Relaxed structures: BaTi2O5

In BaTi2O5, every Ba atom was replaced by Ca or Pb. Each began in the structure of BaTi2O5, and the atoms and the lattice relaxed within its symmetry.

BaTi2O5 (C2), relaxed in HSE06 (our DFT code):
{"group": "C2", "cell": {"a": 16.852, "b": 3.913, "c": 9.492, "beta": 102.91}, "sites": [["Ba", "2a", 0, 0.0021, 0], ["Ba", "4c", 0.1323, 0.9996, 0.4861], ["O", "2b", 0, 0.5127, 0.5], ["O", "4c", 0.0344, 0.0207, 0.7082], ["O", "4c", 0.0576, 0.5139, 0.21], ["O", "4c", 0.1081, 0.5072, 0.9247], ["O", "4c", 0.1521, 0.5081, 0.6873], ["O", "4c", 0.1759, 0.0088, 0.1632], ["O", "4c", 0.21, 0.5053, 0.3771], ["O", "4c", 0.2357, 0.0095, 0.8995], ["Ti", "4c", 0.0383, 0.4723, 0.7091], ["Ti", "4c", 0.1664, 0.5077, 0.1966], ["Ti", "4c", 0.206, 0.5119, 0.8731]]}

BaTi2O5 (C2), relaxed in r2SCAN (our DFT code):
{"group": "C2", "cell": {"a": 16.902, "b": 3.926, "c": 9.475, "beta": 102.99}, "sites": [["Ba", "2a", 0, 0.0023, 0], ["Ba", "4c", 0.1317, 0.0002, 0.4836], ["O", "2b", 0, 0.5123, 0.5], ["O", "4c", 0.0349, 0.0184, 0.7093], ["O", "4c", 0.0578, 0.5134, 0.2111], ["O", "4c", 0.1084, 0.5074, 0.9263], ["O", "4c", 0.1525, 0.5082, 0.6858], ["O", "4c", 0.1753, 0.0088, 0.1627], ["O", "4c", 0.2109, 0.5055, 0.3776], ["O", "4c", 0.2352, 0.0096, 0.8991], ["Ti", "4c", 0.0387, 0.4736, 0.7095], ["Ti", "4c", 0.1665, 0.5078, 0.1955], ["Ti", "4c", 0.2064, 0.5121, 0.8729]]}

BaTi2O5 (C2), relaxed in optPBE-vdW (VASP):
{"group": "C2", "cell": {"a": 17.03, "b": 3.962, "c": 9.569, "beta": 102.87}, "sites": [["Ba", "2a", 0, 0.0022, 0], ["Ba", "4c", 0.1323, 0, 0.4847], ["O", "2b", 0, 0.5128, 0.5], ["O", "4c", 0.0348, 0.0181, 0.7089], ["O", "4c", 0.0576, 0.5137, 0.2103], ["O", "4c", 0.1081, 0.5076, 0.9261], ["O", "4c", 0.1528, 0.5081, 0.6852], ["O", "4c", 0.1749, 0.009, 0.163], ["O", "4c", 0.2106, 0.5054, 0.3789], ["O", "4c", 0.235, 0.0098, 0.8987], ["Ti", "4c", 0.0386, 0.473, 0.7092], ["Ti", "4c", 0.1666, 0.5077, 0.1962], ["Ti", "4c", 0.2062, 0.5123, 0.8727]]}

BaTi2O5 (C2), relaxed in r2SCAN+rVV10 (our DFT code):
{"group": "C2", "cell": {"a": 16.865, "b": 3.916, "c": 9.412, "beta": 103.05}, "sites": [["Ba", "2a", 0, 0.0025, 0], ["Ba", "4c", 0.1314, 0.0006, 0.4821], ["O", "2b", 0, 0.512, 0.5], ["O", "4c", 0.0355, 0.0169, 0.7101], ["O", "4c", 0.0577, 0.513, 0.2116], ["O", "4c", 0.1087, 0.5075, 0.9276], ["O", "4c", 0.1527, 0.5081, 0.6847], ["O", "4c", 0.1749, 0.0088, 0.1621], ["O", "4c", 0.2114, 0.5056, 0.3779], ["O", "4c", 0.2347, 0.0097, 0.8988], ["Ti", "4c", 0.0391, 0.4749, 0.7099], ["Ti", "4c", 0.1664, 0.5078, 0.1947], ["Ti", "4c", 0.2067, 0.5121, 0.8726]]}

CaTi2O5 (C2), relaxed in PBEsol (our DFT code):
{"group": "C2", "cell": {"a": 16.846, "b": 3.785, "c": 9.002, "beta": 100.99}, "sites": [["Ca", "2a", 0, 0.0021, 0], ["Ca", "4c", 0.1627, 0.0057, 0.5215], ["O", "2b", 0, 0.5068, 0.5], ["O", "4c", 0.0436, 0.0079, 0.7239], ["O", "4c", 0.0449, 0.509, 0.1759], ["O", "4c", 0.1143, 0.5087, 0.9365], ["O", "4c", 0.156, 0.5071, 0.6732], ["O", "4c", 0.1702, 0.0082, 0.165], ["O", "4c", 0.1963, 0.5069, 0.3892], ["O", "4c", 0.2372, 0.0089, 0.8931], ["Ti", "4c", 0.0405, 0.4881, 0.7074], ["Ti", "4c", 0.1549, 0.5079, 0.1894], ["Ti", "4c", 0.2079, 0.5095, 0.8698]]}

CaTi2O5 (C2), relaxed in r2SCAN+rVV10 (our DFT code):
{"group": "C2", "cell": {"a": 16.772, "b": 3.792, "c": 9.032, "beta": 100.73}, "sites": [["Ca", "2a", 0, 0.0027, 0], ["Ca", "4c", 0.1605, 0.0054, 0.5213], ["O", "2b", 0, 0.5081, 0.5], ["O", "4c", 0.0444, 0.5087, 0.1768], ["O", "4c", 0.0451, 0.0082, 0.7199], ["O", "4c", 0.1136, 0.5084, 0.9359], ["O", "4c", 0.1571, 0.5069, 0.6741], ["O", "4c", 0.1692, 0.0079, 0.1648], ["O", "4c", 0.196, 0.5066, 0.3889], ["O", "4c", 0.2373, 0.0086, 0.8934], ["Ti", "4c", 0.0407, 0.4894, 0.7068], ["Ti", "4c", 0.155, 0.5076, 0.1909], ["Ti", "4c", 0.2079, 0.5092, 0.8701]]}

PbTi2O5 (C2), relaxed in PBEsol (our DFT code):
{"group": "C2", "cell": {"a": 16.973, "b": 3.827, "c": 9.227, "beta": 102.42}, "sites": [["O", "2b", 0, 0.5058, 0.5], ["O", "4c", 0.0398, 0.0114, 0.7249], ["O", "4c", 0.0549, 0.5152, 0.2001], ["O", "4c", 0.1124, 0.5135, 0.9399], ["O", "4c", 0.1523, 0.5103, 0.6802], ["O", "4c", 0.1762, 0.0106, 0.1647], ["O", "4c", 0.2105, 0.5081, 0.3829], ["O", "4c", 0.2348, 0.0118, 0.8977], ["Pb", "2a", 0, 0.9827, 0], ["Pb", "4c", 0.1511, 0.9991, 0.5001], ["Ti", "4c", 0.0371, 0.4777, 0.7047], ["Ti", "4c", 0.1613, 0.5075, 0.187], ["Ti", "4c", 0.2056, 0.5129, 0.8732]]}

PbTi2O5 (C2), relaxed in r2SCAN (our DFT code):
{"group": "C2", "cell": {"a": 17.022, "b": 3.84, "c": 9.284, "beta": 102.3}, "sites": [["O", "2b", 0, 0.506, 0.5], ["O", "4c", 0.04, 0.0136, 0.7239], ["O", "4c", 0.0555, 0.5171, 0.2017], ["O", "4c", 0.1123, 0.5152, 0.9401], ["O", "4c", 0.1522, 0.5109, 0.6816], ["O", "4c", 0.1764, 0.0114, 0.1658], ["O", "4c", 0.211, 0.5086, 0.3831], ["O", "4c", 0.2349, 0.0125, 0.8978], ["Pb", "2a", 0, 0.974, 0], ["Pb", "4c", 0.1515, 0.9964, 0.5019], ["Ti", "4c", 0.0366, 0.4759, 0.7037], ["Ti", "4c", 0.1617, 0.507, 0.1889], ["Ti", "4c", 0.2051, 0.5138, 0.8736]]}

PbTi2O5 (C2), relaxed in optPBE-vdW (VASP):
{"group": "C2", "cell": {"a": 17.166, "b": 3.879, "c": 9.407, "beta": 102.27}, "sites": [["O", "2b", 0, 0.5066, 0.5], ["O", "4c", 0.0393, 0.0131, 0.722], ["O", "4c", 0.0553, 0.5158, 0.2014], ["O", "4c", 0.1119, 0.5137, 0.939], ["O", "4c", 0.1524, 0.5104, 0.6819], ["O", "4c", 0.176, 0.011, 0.1652], ["O", "4c", 0.21, 0.508, 0.3829], ["O", "4c", 0.2348, 0.0122, 0.8977], ["Pb", "2a", 0, 0.9815, 0], ["Pb", "4c", 0.1506, 0.9979, 0.5016], ["Ti", "4c", 0.0366, 0.4754, 0.7036], ["Ti", "4c", 0.1619, 0.5073, 0.1894], ["Ti", "4c", 0.205, 0.5135, 0.8739]]}

PbTi2O5 (C2), relaxed in r2SCAN+rVV10 (our DFT code):
{"group": "C2", "cell": {"a": 16.966, "b": 3.834, "c": 9.225, "beta": 102.44}, "sites": [["O", "2b", 0, 0.5068, 0.5], ["O", "4c", 0.0405, 0.0122, 0.7244], ["O", "4c", 0.0552, 0.5158, 0.2014], ["O", "4c", 0.1122, 0.5136, 0.9395], ["O", "4c", 0.1527, 0.5104, 0.6798], ["O", "4c", 0.176, 0.0107, 0.165], ["O", "4c", 0.2115, 0.5083, 0.3834], ["O", "4c", 0.2347, 0.0119, 0.8974], ["Pb", "2a", 0, 0.9813, 0], ["Pb", "4c", 0.1505, 0.9976, 0.4998], ["Ti", "4c", 0.0371, 0.4773, 0.7047], ["Ti", "4c", 0.1616, 0.5075, 0.1884], ["Ti", "4c", 0.2055, 0.5131, 0.8729]]}

PbTi2O5 (C2), held on the lattice of BaTi2O5, relaxed in HSE06 (our DFT code):
{"group": "C2", "cell": {"a": 16.851, "b": 3.912, "c": 9.492, "beta": 102.92}, "sites": [["O", "2b", 0, 0.5123, 0.5], ["O", "4c", 0.0372, 0.0246, 0.7156], ["O", "4c", 0.0558, 0.525, 0.2003], ["O", "4c", 0.1112, 0.5247, 0.9344], ["O", "4c", 0.152, 0.5152, 0.6862], ["O", "4c", 0.1769, 0.0178, 0.1654], ["O", "4c", 0.2099, 0.5109, 0.3811], ["O", "4c", 0.2356, 0.0173, 0.8988], ["Pb", "2a", 0, 0.9383, 0], ["Pb", "4c", 0.1506, 0.974, 0.5096], ["Ti", "4c", 0.0355, 0.4675, 0.702], ["Ti", "4c", 0.1631, 0.5016, 0.1925], ["Ti", "4c", 0.2054, 0.5185, 0.8761]]}

PbTi2O5 (C2), held on the lattice of BaTi2O5, relaxed in PBEsol (our DFT code):
{"group": "C2", "cell": {"a": 16.819, "b": 3.905, "c": 9.404, "beta": 103.02}, "sites": [["O", "2b", 0, 0.5104, 0.5], ["O", "4c", 0.0378, 0.0184, 0.7184], ["O", "4c", 0.0544, 0.5211, 0.1977], ["O", "4c", 0.1115, 0.5205, 0.9354], ["O", "4c", 0.1528, 0.5122, 0.6828], ["O", "4c", 0.1754, 0.0142, 0.1638], ["O", "4c", 0.2093, 0.5094, 0.382], ["O", "4c", 0.235, 0.0147, 0.8979], ["Pb", "2a", 0, 0.9591, 0], ["Pb", "4c", 0.15, 0.9872, 0.5056], ["Ti", "4c", 0.0366, 0.47, 0.704], ["Ti", "4c", 0.1621, 0.504, 0.1892], ["Ti", "4c", 0.2064, 0.5159, 0.8749]]}

PbTi2O5 (C2), held on the lattice of BaTi2O5, relaxed in r2SCAN (our DFT code):
{"group": "C2", "cell": {"a": 16.902, "b": 3.926, "c": 9.476, "beta": 102.99}, "sites": [["O", "2b", 0, 0.5112, 0.5], ["O", "4c", 0.0379, 0.0219, 0.7174], ["O", "4c", 0.0553, 0.5238, 0.1997], ["O", "4c", 0.1115, 0.523, 0.9354], ["O", "4c", 0.1525, 0.5142, 0.6844], ["O", "4c", 0.1761, 0.0167, 0.165], ["O", "4c", 0.2101, 0.5106, 0.3819], ["O", "4c", 0.2352, 0.0165, 0.8981], ["Pb", "2a", 0, 0.9462, 0], ["Pb", "4c", 0.1505, 0.9793, 0.5073], ["Ti", "4c", 0.036, 0.4684, 0.7029], ["Ti", "4c", 0.1627, 0.5016, 0.1911], ["Ti", "4c", 0.2059, 0.5176, 0.8754]]}

PbTi2O5 (C2), held on the lattice of BaTi2O5, relaxed in r2SCAN+rVV10 (our DFT code):
{"group": "C2", "cell": {"a": 16.863, "b": 3.916, "c": 9.414, "beta": 103.06}, "sites": [["O", "2b", 0, 0.5106, 0.5], ["O", "4c", 0.0384, 0.0196, 0.7187], ["O", "4c", 0.0549, 0.5221, 0.1992], ["O", "4c", 0.1116, 0.5204, 0.9356], ["O", "4c", 0.1529, 0.5131, 0.6829], ["O", "4c", 0.1755, 0.0148, 0.1643], ["O", "4c", 0.2103, 0.51, 0.3822], ["O", "4c", 0.2349, 0.0152, 0.8977], ["Pb", "2a", 0, 0.9575, 0], ["Pb", "4c", 0.15, 0.9839, 0.5052], ["Ti", "4c", 0.0364, 0.469, 0.7039], ["Ti", "4c", 0.1624, 0.5037, 0.1901], ["Ti", "4c", 0.2063, 0.5166, 0.8747]]}
